Relaxed structures: Pb4CdS5

In Pb4CdS5, every Cd atom was replaced by Mg, Zn or Hg. Each began in the structure of Pb4CdS5, and the atoms and the lattice relaxed within its symmetry.

Pb4CdS5 (R-3m), relaxed in revPBE0:
{"group": "R-3m", "cell": {"a": 4.172, "c": 51.139}, "sites": [["Cd", "3a", 0, 0, 0], ["Pb", "6c", 0, 0, 0.2012], ["Pb", "6c", 0, 0, 0.3966], ["S", "3b", 0, 0, 0.5], ["S", "6c", 0, 0, 0.0977], ["S", "6c", 0, 0, 0.3049]]}

Pb4HgS5 (R-3m), unstable to distortion according to a learned potential, relaxed in revPBE0:
{"group": "R-3m", "cell": {"a": 4.191, "c": 50.887}, "sites": [["Hg", "3a", 0, 0, 0], ["Pb", "6c", 0, 0, 0.2012], ["Pb", "6c", 0, 0, 0.3965], ["S", "3b", 0, 0, 0.5], ["S", "6c", 0, 0, 0.0977], ["S", "6c", 0, 0, 0.3045]]}

Pb4MgS5 (R-3m), held on the lattice of Pb4CdS5, relaxed in HSE06:
{"group": "R-3m", "cell": {"a": 4.146, "c": 50.799}, "sites": [["Mg", "3a", 0, 0, 0], ["Pb", "6c", 0, 0, 0.2014], ["Pb", "6c", 0, 0, 0.3958], ["S", "3b", 0, 0, 0.5], ["S", "6c", 0, 0, 0.0971], ["S", "6c", 0, 0, 0.3066]]}

Pb4MgS5 (R-3m), held on the lattice of Pb4CdS5, relaxed in PBEsol:
{"group": "R-3m", "cell": {"a": 4.103, "c": 50.191}, "sites": [["Mg", "3a", 0, 0, 0], ["Pb", "6c", 0, 0, 0.2014], ["Pb", "6c", 0, 0, 0.3959], ["S", "3b", 0, 0, 0.5], ["S", "6c", 0, 0, 0.0972], ["S", "6c", 0, 0, 0.3066]]}

Pb4MgS5 (R-3m), held on the lattice of Pb4CdS5, relaxed in r2SCAN:
{"group": "R-3m", "cell": {"a": 4.148, "c": 50.887}, "sites": [["Mg", "3a", 0, 0, 0], ["Pb", "6c", 0, 0, 0.2014], ["Pb", "6c", 0, 0, 0.3958], ["S", "3b", 0, 0, 0.5], ["S", "6c", 0, 0, 0.0972], ["S", "6c", 0, 0, 0.3066]]}
